Computed properties of Sn13C (I-4m2)

Sn13C was built from Ge13C (I-4m2; itself made from Ge by substitution) by replacing Ge by Sn.

VASP relaxed the cell in r2SCAN, with PBE PAW potentials (C, Sn_d), a 520 eV cutoff, Gaussian smearing of 0.1 eV. A copy was also relaxed with PBEsol (VASP) and the machine-learned potential PET-OMat-S.

Computing times, on virtual CPUs of a shared Intel Xeon server
Method | k-points | One run
r2SCAN (VASP) | 7×7×7 | 7.6 min on 16 CPUs
PBEsol (VASP) | 7×7×7 | 4.6 min on 16 CPUs
HSE06 (VASP) | 4×4×4 | 87 min on 16 CPUs
PET-OMat-S | n/a | under 1 s on 1 CPU
One run is the wall time to compute the 14-atom cell from scratch, at fixed geometry with those k-points, plus any analysis of its bands, orbitals and charges, which differs between methods.

The formation energy's elemental references include diamond-cubic C. The density of states is a broadened average over interpolated bands, and can be 20% or more from the value at the Fermi level itself.

The crystal is tetragonal (I-4m2). Its primitive cell in extended XYZ format, in Å:
14
Lattice="0 -4.4857 0 -4.4857 0 0 2.2428 -2.2428 -22.3954" pbc="T T T"
C 0 -2.243 -11.198
Sn 0 -4.486 -15.6
Sn 0 -2.243 -17.31
Sn -2.243 -2.243 -19
Sn -2.243 -4.486 -20.701
Sn -2.243 -2.243 0
Sn -2.243 -4.486 -1.695
Sn 0 -4.486 -3.396
Sn 0 -2.243 -5.086
Sn -2.243 -2.243 -6.796
Sn -2.243 -4.486 -8.47
Sn 0 -4.486 -10.189
Sn -2.243 -2.243 -12.206
Sn -2.243 -4.486 -13.925

At 0 K, PET-OMat-S finds no imaginary vibration in a supercell of 56 atoms. In r2SCAN it is unstable against its elements.

Property | r2SCAN | PBEsol | PET-OMat-S
Formation energy (eV/atom) | 0.271 | 0.262 | 0.254
Volume per atom (Å³) | 32.19 | 31.65 | 33.27
Bulk modulus (GPa) | n/a | n/a | 39
Density of states within 0.4 eV of E_F (states/eV per atom) | 0.18 | 0.22 | n/a

It has no band gap in r2SCAN, and the states at the Fermi level are mainly Sn p. The tight-binding model GFN1-xTB has no result, as it relaxes the crystal to another structure.